Relaxed structures: PNO

In PNO, every P atom was replaced by As or Sb. Each began in the structure of PNO, and the atoms and the lattice relaxed within its symmetry.

PNO (P32), relaxed in MS1 (VASP):
{"group": "P3_2", "cell": {"a": 4.735, "c": 5.24}, "sites": [["N", "3a", 0.1247, 0.7379, 0.2136], ["O", "3a", 0.4262, 0.2806, 0.4379], ["P", "3a", 0.0143, 0.4754, 0.9994]]}

AsNO (P32), relaxed in PBEsol (our DFT code):
{"group": "P3_2", "cell": {"a": 4.916, "c": 5.664}, "sites": [["As", "3a", 0.0178, 0.4635, 0.9998], ["N", "3a", 0.0706, 0.7042, 0.2403], ["O", "3a", 0.4108, 0.3093, 0.4109]]}

AsNO (P32), relaxed in MS1 (VASP):
{"group": "P3_2", "cell": {"a": 4.963, "c": 5.703}, "sites": [["As", "3a", 0.0196, 0.4668, 0.9989], ["N", "3a", 0.0707, 0.7073, 0.2394], ["O", "3a", 0.4119, 0.3056, 0.4127]]}

SbNO (P32), relaxed in r2SCAN (our DFT code):
{"group": "P3_2", "cell": {"a": 5.308, "c": 6.2}, "sites": [["N", "3a", 0.3812, 0.3618, 0.2431], ["O", "3a", 0.0129, 0.7577, 0.0756], ["Sb", "3a", 0.3509, 0.1208, 0.9989]]}

SbNO (P32), relaxed in MS1 (VASP):
{"group": "P3_2", "cell": {"a": 5.355, "c": 6.245}, "sites": [["N", "3a", 0.3785, 0.3666, 0.2433], ["O", "3a", 0.0149, 0.7617, 0.0755], ["Sb", "3a", 0.353, 0.125, 0.9989]]}

AsNO (P32), held on the lattice of PNO, relaxed in MS1 (VASP):
{"group": "P3_2", "cell": {"a": 4.735, "c": 5.24}, "sites": [["As", "3a", 0.0184, 0.4424, 0.0028], ["N", "3a", 0.032, 0.6927, 0.249], ["O", "3a", 0.39, 0.3238, 0.3992]]}
